Relaxed structures: KYS2

In KYS2, every K atom was replaced by Rb or Tl. Each began in the structure of KYS2, and the atoms and the lattice relaxed within its symmetry.

KYS2 (R-3m), relaxed in LDA (CP2K):
{"group": "R-3m", "cell": {"a": 3.944, "c": 21.368}, "sites": [["K", "3b", 0, 0, 0.5], ["S", "6c", 0, 0, 0.2648], ["Y", "3a", 0, 0, 0]]}

TlYS2 (R-3m), relaxed in LDA (CP2K):
{"group": "R-3m", "cell": {"a": 3.915, "c": 21.904}, "sites": [["S", "6c", 0, 0, 0.266], ["Tl", "3b", 0, 0, 0.5], ["Y", "3a", 0, 0, 0]]}

RbYS2 (R-3m), held on the lattice of KYS2, relaxed in PBEsol (VASP):
{"group": "R-3m", "cell": {"a": 3.995, "c": 21.757}, "sites": [["Rb", "3b", 0, 0, 0.5], ["S", "6c", 0, 0, 0.2674], ["Y", "3a", 0, 0, 0]]}

RbYS2 (R-3m), held on the lattice of KYS2, relaxed in LDA (CP2K):
{"group": "R-3m", "cell": {"a": 3.944, "c": 21.368}, "sites": [["Rb", "3b", 0, 0, 0.5], ["S", "6c", 0, 0, 0.2669], ["Y", "3a", 0, 0, 0]]}
